Relaxed structures: HfZrAs4

Films of HfZrAs4 with (100) faces were cut to different thicknesses. Each has the bulk's composition, and bare surfaces. Indices refer to the conventional cell of the ordered crystal (Pmn21). The in-plane lattice was held at the bulk's, and all atoms relaxed.

The (100) surface of HfZrAs4 (Pmn21), 3.6 Å film, relaxed in LDA (GPAW):
12
Lattice="6.7051 0 0 0 8.8895 0 0 0 14.8197" pbc="T T F"
As 0.073 3.084 6.191
As 0.378 8.022 6.181
As 4.113 5.947 6.424
As 4.189 0.735 6.677
Hf 0.02 5.542 6.974
Zr 4.15 3.339 7.114
Zr 2.555 7.784 7.706
Hf 6.685 1.097 7.846
As 2.516 5.18 8.142
As 2.592 1.502 8.396
As 6.327 3.577 8.639
As 6.632 7.529 8.628

The (100) surface of HfZrAs4 (Pmn21), 5.5 Å film, relaxed in LDA (GPAW):
18
Lattice="6.7051 0 0 0 8.8895 0 0 0 16.6394" pbc="T T F"
As 4.402 0.633 6.244
As 1.008 3.805 6.242
As 0.789 7.515 6.539
As 4.169 5.82 6.557
Hf 0.305 1.242 6.717
Zr 3.64 3.196 6.659
As 2.501 1.414 8.32
As 5.842 3.048 8.32
As 2.463 4.962 8.32
Hf 6.343 5.701 8.32
Zr 2.992 7.645 8.32
As 5.797 8.37 8.32
Hf 0.305 1.242 9.922
Zr 3.64 3.196 9.98
As 4.169 5.82 10.082
As 0.789 7.515 10.1
As 4.402 0.633 10.396
As 1.008 3.805 10.397

The (100) surface of HfZrAs4 (Pmn21), 7.3 Å film, relaxed in LDA (GPAW):
24
Lattice="6.7051 0 0 0 8.8895 0 0 0 18.4591" pbc="T T F"
As 4.571 0.524 6.211
As 1.17 3.916 6.204
As 4.314 5.645 6.537
As 0.921 7.69 6.544
Hf 0.284 1.494 6.844
Zr 3.625 2.945 6.768
As 2.55 4.898 8.187
Hf 6.539 5.731 8.161
Zr 3.183 7.606 8.162
As 5.891 8.438 8.219
As 2.309 1.382 8.535
As 5.646 3.07 8.523
As 4.396 5.826 9.924
As 1.059 7.514 9.936
As 0.814 3.993 10.24
As 4.155 0.453 10.273
Hf 0.166 1.286 10.298
Zr 3.522 3.161 10.298
Hf 6.421 5.939 11.616
Zr 3.08 7.39 11.691
As 2.391 1.2 11.922
As 5.784 3.245 11.915
As 2.134 4.969 12.248
As 5.535 8.361 12.255
